Relaxed structures: Ru2RhCo3

Films of Ru2RhCo3 with (11-20) faces were cut to different thicknesses. Each has the bulk's composition, and bare surfaces. The in-plane lattice was held at the bulk's, and all atoms relaxed.

Ru2RhCo3 (P3m1), spin-polarized, relaxed in PBEsol:
{"group": "P3m1", "cell": {"a": 2.621, "c": 12.194}, "sites": [["Co", "1a", 0, 0, 0.9171], ["Co", "1c", "2/3", "1/3", 0.0742], ["Co", "1c", "2/3", "1/3", 0.7628], ["Rh", "1a", 0, 0, 0.5926], ["Ru", "1a", 0, 0, 0.2403], ["Ru", "1c", "2/3", "1/3", 0.4129]]}

Ru2RhCo3 (P3m1), spin-polarized, relaxed in r2SCAN:
{"group": "P3m1", "cell": {"a": 2.64, "c": 12.306}, "sites": [["Co", "1a", 0, 0, 0.9165], ["Co", "1c", "2/3", "1/3", 0.0738], ["Co", "1c", "2/3", "1/3", 0.7631], ["Rh", "1a", 0, 0, 0.5923], ["Ru", "1a", 0, 0, 0.242], ["Ru", "1c", "2/3", "1/3", 0.4123]]}

The (11-20) surface of Ru2RhCo3 (P3m1), 3.9 Å film, spin-polarized, relaxed in PBEsol:
18
Lattice="12.1937 0 0 0 4.5398 0 0 0 15.6211" pbc="T T F"
Rh 5.002 2.383 6.53
Ru 9.221 2.363 6.58
Ru 7.145 3.759 6.585
Co 1.011 2.367 6.672
Co 11.27 3.627 6.682
Co 2.932 3.656 6.683
Co 1.012 0.038 7.811
Rh 4.971 0.132 7.811
Ru 9.231 0.096 7.811
Co 2.889 1.426 7.811
Co 11.319 1.373 7.811
Ru 7.157 1.48 7.811
Co 1.011 2.367 8.949
Co 11.27 3.627 8.939
Co 2.932 3.656 8.938
Ru 9.221 2.363 9.041
Ru 7.145 3.759 9.036
Rh 5.002 2.383 9.091

The (11-20) surface of Ru2RhCo3 (P3m1), 3.9 Å film, spin-polarized, relaxed in r2SCAN (doubtful):
18
Lattice="12.3076 0 0 0 4.5722 0 0 0 15.6211" pbc="T T F"
Rh 5.044 2.348 6.497
Ru 9.301 2.375 6.571
Co 2.966 3.688 6.645
Ru 7.181 3.741 6.593
Co 1.02 2.384 6.67
Co 11.406 3.72 6.665
Co 1.069 0.018 7.811
Rh 4.986 0.094 7.811
Ru 9.311 0.061 7.811
Co 2.95 1.525 7.811
Ru 7.225 1.451 7.811
Co 11.392 1.491 7.811
Co 1.02 2.384 8.951
Co 2.966 3.688 8.976
Ru 7.181 3.741 9.028
Co 11.406 3.72 8.957
Rh 5.044 2.348 9.124
Ru 9.301 2.375 9.05

The (11-20) surface of Ru2RhCo3 (P3m1), 5.2 Å film, spin-polarized, relaxed in PBEsol:
24
Lattice="12.1937 0 0 0 4.5398 0 0 0 16.9316" pbc="T T F"
Rh 5.022 2.318 6.471
Ru 7.152 3.823 6.529
Ru 9.192 2.347 6.551
Co 1.009 2.38 6.821
Co 2.958 3.635 6.803
Co 11.261 3.643 6.804
Co 1.018 0.063 7.782
Rh 5.016 0.057 7.801
Ru 9.195 0.058 7.791
Co 2.948 1.431 7.776
Co 11.261 1.414 7.783
Ru 7.132 1.53 7.793
Co 1.018 2.333 9.149
Rh 5.016 2.327 9.131
Ru 9.195 2.327 9.141
Co 11.261 3.684 9.149
Ru 7.132 3.8 9.138
Co 2.948 3.701 9.156
Co 1.009 0.11 10.111
Co 2.958 1.365 10.128
Co 11.261 1.374 10.127
Ru 9.192 0.077 10.381
Ru 7.152 1.553 10.403
Rh 5.022 0.048 10.461

The (11-20) surface of Ru2RhCo3 (P3m1), 5.2 Å film, spin-polarized, relaxed in r2SCAN (doubtful):
24
Lattice="12.3076 0 0 0 4.5722 0 0 0 16.9316" pbc="T T F"
Rh 5.075 2.342 6.447
Ru 9.256 2.367 6.522
Ru 7.212 3.84 6.53
Co 1.026 2.363 6.77
Co 3.004 3.68 6.77
Co 11.363 3.708 6.782
Rh 5.048 0.059 7.808
Ru 9.281 0.056 7.826
Co 2.963 1.45 7.762
Ru 7.195 1.527 7.804
Co 11.381 1.47 7.763
Co 1.043 4.572 7.79
Co 1.043 2.285 9.141
Rh 5.048 2.345 9.124
Ru 9.281 2.342 9.105
Ru 7.195 3.813 9.128
Co 2.963 3.736 9.169
Co 11.381 3.756 9.169
Co 11.363 1.422 10.149
Co 1.026 0.077 10.161
Co 3.004 1.394 10.162
Ru 9.256 0.081 10.409
Ru 7.212 1.554 10.402
Rh 5.075 0.056 10.484

The (11-20) surface of Ru2RhCo3 (P3m1), 6.6 Å film, spin-polarized, relaxed in PBEsol:
30
Lattice="12.1937 0 0 0 4.5398 0 0 0 18.2421" pbc="T T F"
Rh 4.987 2.318 6.51
Ru 9.243 2.312 6.533
Ru 7.157 3.81 6.528
Co 1.006 2.334 6.778
Co 2.91 3.676 6.775
Co 11.294 3.678 6.76
Ru 9.223 0.049 7.767
Rh 5.003 0.059 7.765
Ru 7.145 1.525 7.758
Co 1.008 0.03 7.881
Co 2.92 1.441 7.857
Co 11.272 1.443 7.866
Co 1.018 2.276 9.121
Rh 5.001 2.315 9.121
Ru 9.21 2.285 9.121
Co 11.246 3.746 9.121
Co 2.934 3.757 9.121
Ru 7.16 3.826 9.121
Co 1.008 0.03 10.361
Co 2.92 1.441 10.385
Co 11.272 1.443 10.376
Ru 9.223 0.049 10.476
Rh 5.003 0.059 10.477
Ru 7.145 1.525 10.484
Co 1.006 2.334 11.464
Co 2.91 3.676 11.467
Co 11.294 3.678 11.482
Rh 4.987 2.318 11.732
Ru 9.243 2.312 11.709
Ru 7.157 3.81 11.714

The (11-20) surface of Ru2RhCo3 (P3m1), 6.6 Å film, spin-polarized, relaxed in r2SCAN (doubtful):
30
Lattice="12.3076 0 0 0 4.5722 0 0 0 18.2421" pbc="T T F"
Rh 5.026 2.335 6.495
Ru 9.326 2.331 6.531
Ru 7.197 3.816 6.505
Co 2.955 3.716 6.747
Co 1.015 2.327 6.778
Co 11.408 3.748 6.752
Ru 9.287 0.032 7.752
Rh 5.037 0.056 7.753
Co 2.95 1.479 7.84
Ru 7.233 1.52 7.753
Co 11.378 1.512 7.84
Co 1.036 0.003 7.868
Co 1.038 2.266 9.121
Rh 5.053 2.312 9.121
Ru 9.274 2.299 9.121
Co 2.97 3.771 9.121
Ru 7.216 3.83 9.121
Co 11.368 3.783 9.121
Co 1.036 0.003 10.374
Co 2.95 1.479 10.402
Co 11.378 1.512 10.402
Ru 9.287 0.032 10.49
Rh 5.037 0.056 10.489
Ru 7.233 1.52 10.489
Co 1.015 2.327 11.464
Co 2.955 3.716 11.495
Co 11.408 3.748 11.49
Rh 5.026 2.335 11.747
Ru 9.326 2.331 11.711
Ru 7.197 3.816 11.737

The (11-20) surface of Ru2RhCo3 (P3m1), 7.9 Å film, spin-polarized, relaxed in PBEsol:
36
Lattice="12.1937 0 0 0 4.5398 0 0 0 19.5526" pbc="T T F"
Rh 4.991 2.316 6.488
Ru 9.256 2.299 6.509
Ru 7.152 3.806 6.511
Co 1.001 2.332 6.828
Co 2.911 3.668 6.831
Co 11.302 3.691 6.807
Ru 7.165 1.521 7.729
Ru 9.218 0.031 7.769
Rh 4.998 0.063 7.787
Co 1.012 0.024 7.921
Co 2.912 1.453 7.864
Co 11.269 1.453 7.88
Rh 5.001 2.3 9.072
Ru 9.214 2.286 9.091
Ru 7.156 3.817 9.094
Co 1.007 2.277 9.176
Co 2.927 3.762 9.189
Co 11.253 3.761 9.174
Co 1.007 0.007 10.377
Co 2.927 1.492 10.364
Co 11.253 1.491 10.379
Rh 5.001 0.03 10.481
Ru 9.214 0.016 10.462
Ru 7.156 1.547 10.459
Co 1.012 2.294 11.632
Co 2.912 3.723 11.689
Co 11.269 3.723 11.673
Rh 4.998 2.333 11.765
Ru 9.218 2.301 11.784
Ru 7.165 3.791 11.823
Co 1.001 0.062 12.724
Co 2.911 1.398 12.722
Co 11.302 1.421 12.746
Ru 9.256 0.029 13.044
Ru 7.152 1.536 13.042
Rh 4.991 0.046 13.065

The (11-20) surface of Ru2RhCo3 (P3m1), 7.9 Å film, spin-polarized, relaxed in r2SCAN (doubtful):
36
Lattice="12.3076 0 0 0 4.5722 0 0 0 19.5526" pbc="T T F"
Rh 5.023 2.32 6.445
Ru 9.327 2.326 6.509
Ru 7.197 3.815 6.49
Co 1.024 2.335 6.82
Co 2.97 3.71 6.797
Co 11.407 3.727 6.8
Ru 7.226 1.527 7.727
Ru 9.286 0.029 7.757
Rh 5.044 0.057 7.764
Co 2.949 1.476 7.849
Co 1.036 0.012 7.886
Co 11.385 1.506 7.853
Rh 5.049 2.311 9.078
Ru 9.281 2.3 9.082
Ru 7.223 3.836 9.086
Co 1.028 2.286 9.177
Co 2.954 3.782 9.188
Co 11.361 3.796 9.172
Co 1.028 0 10.375
Co 2.954 1.496 10.365
Co 11.361 1.51 10.381
Rh 5.049 0.025 10.474
Ru 9.281 0.014 10.471
Ru 7.223 1.549 10.467
Co 1.036 2.298 11.667
Co 2.949 3.763 11.703
Co 11.385 3.792 11.7
Rh 5.044 2.343 11.789
Ru 9.286 2.315 11.795
Ru 7.226 3.813 11.826
Co 1.024 0.048 12.733
Co 2.97 1.423 12.756
Co 11.407 1.441 12.753
Ru 9.327 0.04 13.043
Rh 5.023 0.033 13.107
Ru 7.197 1.529 13.062
